Relaxed structures: PdZrSb2

Films of PdZrSb2 with (100) faces were cut to different thicknesses. Each has the bulk's composition, and bare surfaces. Indices refer to the conventional cell of the ordered crystal (P4/nmm). The in-plane lattice was held at the bulk's, and all atoms relaxed.

PdZrSb2 (P4/nmm), relaxed in PBEsol:
{"group": "P4/nmm", "origin": 2, "cell": {"a": 4.229, "c": 9.215}, "sites": [["Pd", "2a", 0.25, 0.75, 0], ["Sb", "2b", 0.25, 0.75, 0.5], ["Sb", "2c", 0.25, 0.25, 0.1789], ["Zr", "2c", 0.25, 0.25, 0.7434]]}

The (100) surface of PdZrSb2 (P4/nmm), 4.2 Å film, relaxed in r2SCAN:
8
Lattice="4.2472 0 0 0 9.4279 0 0 0 15.1143" pbc="T T F"
Sb 0 0.199 5.848
Sb 2.124 5.094 6.607
Pd 2.124 8.015 6.759
Zr 2.124 1.95 6.907
Zr 0 7.478 8.208
Pd 0 1.413 8.355
Sb 0 4.334 8.507
Sb 2.124 9.229 9.266

The (100) surface of PdZrSb2 (P4/nmm), 4.2 Å film, relaxed in PBEsol:
8
Lattice="4.2285 0 0 0 9.2153 0 0 0 15.1143" pbc="T T F"
Sb 0 0.174 5.87
Sb 2.114 5.023 6.616
Pd 2.114 7.844 6.748
Zr 2.114 1.943 6.915
Zr 0 7.272 8.199
Pd 0 1.371 8.367
Sb 0 4.192 8.498
Sb 2.114 9.041 9.244

The (100) surface of PdZrSb2 (P4/nmm), 6.3 Å film, relaxed in r2SCAN:
12
Lattice="4.2472 0 0 0 9.4279 0 0 0 17.2285" pbc="T T F"
Sb 0 1.465 6.145
Sb 2.124 4.841 6.377
Pd 2.124 0.047 6.752
Zr 0 7.04 6.886
Pd 0 0.307 8.614
Zr 2.124 2.332 8.614
Sb 0 4.606 8.614
Sb 2.124 7.662 8.614
Zr 0 7.04 10.342
Pd 2.124 0.047 10.476
Sb 2.124 4.841 10.852
Sb 0 1.465 11.084

The (100) surface of PdZrSb2 (P4/nmm), 6.3 Å film, relaxed in PBEsol:
12
Lattice="4.2285 0 0 0 9.2153 0 0 0 17.2285" pbc="T T F"
Sb 0 1.502 6.193
Sb 2.114 4.698 6.41
Pd 2.114 0.037 6.772
Zr 0 6.931 6.871
Pd 0 0.23 8.614
Zr 2.114 2.269 8.614
Sb 0 4.501 8.614
Sb 2.114 7.417 8.614
Zr 0 6.931 10.358
Pd 2.114 0.037 10.456
Sb 2.114 4.698 10.819
Sb 0 1.502 11.036

The (100) surface of PdZrSb2 (P4/nmm), 8.5 Å film, relaxed in r2SCAN:
16
Lattice="4.2472 0 0 0 9.4279 0 0 0 19.3428" pbc="T T F"
Sb 0 1.411 6.23
Sb 2.124 4.879 6.266
Pd 2.124 9.353 6.713
Zr 0 7.016 6.928
Zr 2.124 2.402 8.412
Sb 0 4.645 8.535
Pd 0 0.06 8.614
Sb 2.124 7.686 8.76
Sb 0 1.742 10.583
Pd 2.124 9.368 10.729
Sb 2.124 4.783 10.808
Zr 0 7.026 10.93
Zr 2.124 2.412 12.415
Pd 0 0.075 12.63
Sb 0 4.549 13.077
Sb 2.124 8.017 13.113

The (100) surface of PdZrSb2 (P4/nmm), 8.5 Å film, relaxed in PBEsol:
16
Lattice="4.2285 0 0 0 9.2153 0 0 0 19.3428" pbc="T T F"
Sb 0 1.423 6.255
Sb 2.114 4.715 6.324
Pd 2.114 9.129 6.72
Zr 0 6.91 6.913
Zr 2.114 2.312 8.46
Sb 0 4.544 8.537
Pd 0 0.058 8.622
Sb 2.114 7.471 8.758
Sb 0 1.744 10.585
Pd 2.114 9.157 10.721
Sb 2.114 4.671 10.806
Zr 0 6.903 10.883
Zr 2.114 2.305 12.43
Pd 0 0.086 12.623
Sb 0 4.5 13.018
Sb 2.114 7.792 13.088
